Mg4AgAl3 (P4/mmm)

Mg4AgAl3 was derived from Mg4AgSn3 (P4/mmm) by replacing Sn by Al.

Method
r2SCAN: meta-GGA DFT (our DFT code), gave the structure
HSE06: hybrid DFT (our DFT code), relaxed for itself
PBEsol: plane-wave DFT (our DFT code), relaxed for itself
PET-OMAD-S: machine-learned potential, relaxed for itself

Computing times, on virtual CPUs of a shared AMD EPYC server
Method | k-points | One run
r2SCAN (our DFT code) | 12×12×2 | 47 s on 1 CPU
PBEsol (our DFT code) | 12×12×2 | 29 s on 1 CPU
LAK (VASP) | 12×12×2 | not given
MS0 (VASP) | 12×12×2 | not given
HSE06 (our DFT code) | 10×10×2 | 68 s on 4 CPUs
PET-OMAD-S | n/a | under 1 s on 1 CPU
One run is the wall time to compute the 8-atom cell from scratch, at fixed geometry with those k-points, plus any analysis of its bands, orbitals and charges, which differs between methods.

r2SCAN: This metal's shear constants change too much with the k-mesh or smearing to give. HSE06 tends to make a metal's bands too wide and its moments too large, so a GGA is often nearer to measurement. The density of states is a broadened average over interpolated bands, and can be 20% or more from the value at the Fermi level itself.

Structure
The crystal is tetragonal, P4/mmm (No. 123), with a = 2.982 Å, c = 16.826 Å. Its sites are Mg 2g (0, 0, 0.1183), 2g (0, 0, 0.3730); Ag 1c (1/2, 1/2, 0); Al 1d (1/2, 1/2, 1/2), 2h (1/2, 1/2, 0.2451).

Properties
Formation energy (eV/atom): r2SCAN gives −0.034, HSE06 gives −0.038, PBEsol gives −0.049, PET-OMAD-S gives −0.042
Volume per atom (Å³): r2SCAN gives 18.70, HSE06 gives 18.99, PBEsol gives 18.66, PET-OMAD-S gives 18.60
Bulk modulus (GPa): r2SCAN gives 62, HSE06 gives 58, PBEsol gives 59, PET-OMAD-S gives 66
Density of states at E_F (states/eV per atom): r2SCAN gives 0.34, HSE06 gives 0.34, PBEsol gives 0.38
Highest phonon at Γ (cm⁻¹): HSE06 gives 274, PBEsol gives 271, PET-OMAD-S gives 263

It has no band gap in r2SCAN, and the states at the Fermi level are mainly Al p and Mg s. It has none in HSE06 either.

Stability
At 0 K, PBEsol finds no imaginary vibration at the zone centre.